Relaxed structures: CdHgBe3Se5

A uniaxial stress strained CdHgBe3Se5 along [100]. Positive strain is tensile. Indices refer to the conventional cell of the ordered crystal (Imm2). On the tetragonal axes of the simpler crystal in which Cd and Hg aren't told apart, [100] is of the type <100>. The atoms and the rest of the lattice relaxed, so that the only stress is the imposed one.

CdHgBe3Se5 (Imm2), -2.4% uniaxial strain along [100], relaxed in PBE:
{"group": "Imm2", "cell": {"a": 3.78, "b": 3.878, "c": 29.398}, "sites": [["Be", "2a", 0, 0, 0.107], ["Be", "2a", 0, 0, 0.6925], ["Be", "2a", 0, 0, 0.9009], ["Cd", "2a", 0, 0, 0.5044], ["Hg", "2a", 0, 0, 0.2969], ["Se", "2b", 0, 0.5, 0.1492], ["Se", "2b", 0, 0.5, 0.3592], ["Se", "2b", 0, 0.5, 0.5652], ["Se", "2b", 0, 0.5, 0.7329], ["Se", "2b", 0, 0.5, 0.9419]]}

CdHgBe3Se5 (Imm2), -1.2% uniaxial strain along [100], relaxed in PBE:
{"group": "Imm2", "cell": {"a": 3.827, "b": 3.876, "c": 29.246}, "sites": [["Be", "2a", 0, 0, 0.1069], ["Be", "2a", 0, 0, 0.6924], ["Be", "2a", 0, 0, 0.9008], ["Cd", "2a", 0, 0, 0.5041], ["Hg", "2a", 0, 0, 0.2966], ["Se", "2b", 0, 0.5, 0.1494], ["Se", "2b", 0, 0.5, 0.3594], ["Se", "2b", 0, 0.5, 0.5654], ["Se", "2b", 0, 0.5, 0.733], ["Se", "2b", 0, 0.5, 0.942]]}

CdHgBe3Se5 (Imm2), +1.2% uniaxial strain along [100], relaxed in PBE:
{"group": "Imm2", "cell": {"a": 3.872, "b": 3.92, "c": 28.929}, "sites": [["Be", "2a", 0, 0, 0.0995], ["Be", "2a", 0, 0, 0.3078], ["Be", "2a", 0, 0, 0.8932], ["Cd", "2a", 0, 0, 0.4963], ["Hg", "2a", 0, 0, 0.7039], ["Se", "2b", 0, 0.5, 0.1403], ["Se", "2b", 0, 0.5, 0.3503], ["Se", "2b", 0, 0.5, 0.5577], ["Se", "2b", 0, 0.5, 0.7667], ["Se", "2b", 0, 0.5, 0.9343]]}

CdHgBe3Se5 (Imm2), +2.4% uniaxial strain along [100], relaxed in PBE:
{"group": "Imm2", "cell": {"a": 3.87, "b": 3.966, "c": 28.766}, "sites": [["Be", "2a", 0, 0, 0.0996], ["Be", "2a", 0, 0, 0.3079], ["Be", "2a", 0, 0, 0.8933], ["Cd", "2a", 0, 0, 0.4966], ["Hg", "2a", 0, 0, 0.7042], ["Se", "2b", 0, 0.5, 0.1402], ["Se", "2b", 0, 0.5, 0.3502], ["Se", "2b", 0, 0.5, 0.5575], ["Se", "2b", 0, 0.5, 0.7665], ["Se", "2b", 0, 0.5, 0.9341]]}

CdHgBe3Se5 (Imm2), +2.4% uniaxial strain along [100], other dimensions held, relaxed in PBE:
{"group": "Imm2", "cell": {"a": 3.874, "b": 3.966, "c": 29.089}, "sites": [["Be", "2a", 0, 0, 0.0995], ["Be", "2a", 0, 0, 0.3078], ["Be", "2a", 0, 0, 0.8933], ["Cd", "2a", 0, 0, 0.4965], ["Hg", "2a", 0, 0, 0.7042], ["Se", "2b", 0, 0.5, 0.1402], ["Se", "2b", 0, 0.5, 0.3502], ["Se", "2b", 0, 0.5, 0.5575], ["Se", "2b", 0, 0.5, 0.7664], ["Se", "2b", 0, 0.5, 0.9342]]}
